Relaxed structures: Hf4CN2

In Hf4CN2, one N atom in 10 (site 1 of 2) was replaced by O or As. All runs used one cell of 35 atoms, in which the atoms and the lattice relaxed.

O substituting for N (site 1 of 2) in Hf4CN2 (I-4m2), 1 in 10, relaxed in PBEsol (Quantum ESPRESSO):
{"group": "I-4", "cell": {"a": 10.103, "c": 9.123}, "sites": [["C", "2c", 0, 0.5, 0.25], ["C", "8g", 0.0992, 0.2016, 0.7501], ["Hf", "4e", 0, 0, 0.2389], ["Hf", "4f", 0, 0.5, 0.0034], ["Hf", "8g", 0.0977, 0.201, 0.9991], ["Hf", "8g", 0.0992, 0.7007, 0.2615], ["Hf", "8g", 0.1004, 0.2006, 0.5008], ["Hf", "8g", 0.1024, 0.7047, 0.738], ["N", "2a", 0, 0, 0], ["N", "8g", 0.0995, 0.6993, 0.5001], ["N", "8g", 0.1004, 0.2002, 0.2504], ["O", "2d", 0, 0.5, 0.75]]}

As substituting for N (site 1 of 2) in Hf4CN2 (I-4m2), 1 in 10, relaxed in PBEsol (Quantum ESPRESSO):
{"group": "I-4", "cell": {"a": 10.226, "c": 9.251}, "sites": [["As", "2d", 0, 0.5, 0.75], ["C", "2c", 0, 0.5, 0.25], ["C", "8g", 0.1004, 0.1981, 0.7505], ["Hf", "4e", 0, 0, 0.2364], ["Hf", "4f", 0, 0.5, 0.0166], ["Hf", "8g", 0.0974, 0.2009, 0.999], ["Hf", "8g", 0.0979, 0.2026, 0.5031], ["Hf", "8g", 0.0996, 0.7011, 0.2627], ["Hf", "8g", 0.1088, 0.7172, 0.7332], ["N", "2a", 0, 0, 0], ["N", "8g", 0.094, 0.2014, 0.2517], ["N", "8g", 0.1024, 0.7022, 0.4974]]}
